Crystal record: Ru2AgNiAl4 (P4mm)

Ru2AgNiAl4 was built from Ru2PtNiAl4 (P4mm; itself made from NiAl by substitution) by replacing Pt by Ag.

The geometry is from r2SCAN (our DFT code, 500 eV cutoff) under symmetry constraints. Values from the hybrid HSE06 (our DFT code) and PBEsol (our DFT code) follow a separate relaxation.

Computing times, on virtual CPUs of a shared AMD EPYC server
Method | k-points | One run
r2SCAN (our DFT code) | 13×13×4 | 86 s on 1 CPU
r2SCAN (VASP) | 13×13×4 | not given
PBEsol (our DFT code) | 13×13×4 | 56 s on 1 CPU
r2SCAN (our DFT code, second run) | 13×13×4 | 44 s on 1 CPU
TM (VASP) | 13×13×4 | not given
HSE06 (our DFT code) | 11×11×3 | 48 s on 6 CPUs
HISS+SOC (our DFT code) | 11×11×3 | 2.1 min on 16 CPUs
PBEsol+DMFT (w2dynamics) | 14×14×4 | not given
One run is the wall time to compute the 8-atom cell from scratch, at fixed geometry with those k-points, plus any analysis of its bands, orbitals and charges, which differs between methods. DMFT's k-points and times are for primitive cells, which can have fewer atoms, and one run covers its bands and all the iterations of its loop.

The properties listed below are for a state with no moment on Ni. HSE06 tends to make a metal's bands too wide and its moments too large, so a GGA is often nearer to measurement. The density of states is a broadened average over interpolated bands, and can be 20% or more from the value at the Fermi level itself.

Formation energy (eV/atom): r2SCAN gives −0.571, HSE06 gives −0.661, PBEsol gives −0.537
Volume per atom (Å³): r2SCAN gives 13.64, HSE06 gives 13.64, PBEsol gives 13.53
Bulk modulus (GPa): r2SCAN gives 161, HSE06 gives 157, PBEsol gives 164
Density of states at E_F (states/eV per atom): r2SCAN gives 0.44, HSE06 gives 0.28, PBEsol gives 0.50
Shear modulus (GPa): r2SCAN gives 86, HSE06 gives 86, PBEsol gives 83
Debye temperature from elasticity (K): r2SCAN gives 478, HSE06 gives 477, PBEsol gives 469

It has no band gap in r2SCAN. It has none in HSE06 or HISS+SOC either. Dynamical mean-field theory (PBEsol+DMFT in w2dynamics; U = 8.5 eV and J = 0.93 eV on Ni d; U = 4.7 eV and J = 0.62 eV on Ru d) describes the paramagnet at 600 K. Such results depend on U and J. The paramagnet is a Fermi liquid. It has a mass enhancement of 1.1 and no large unscreened d moment.

At 0 K, PBEsol finds no imaginary vibration at the zone centre.

data_Ru2AgNiAl4
_symmetry_space_group_name_H-M 'P4mm'
_symmetry_Int_Tables_number 99
_cell_length_a 2.987
_cell_length_b 2.987
_cell_length_c 12.236
_cell_angle_alpha 90
_cell_angle_beta 90
_cell_angle_gamma 90
loop_
_atom_site_label
_atom_site_fract_x
_atom_site_fract_y
_atom_site_fract_z
Al1 0.5 0.5 0.0983
Al2 0.5 0.5 0.3996
Al3 0.5 0.5 0.632
Al4 0.5 0.5 0.8691
Ni1 0 0 0.9896
Ru1 0 0 0.5075
Ru2 0 0 0.7548
Ag1 0 0 0.249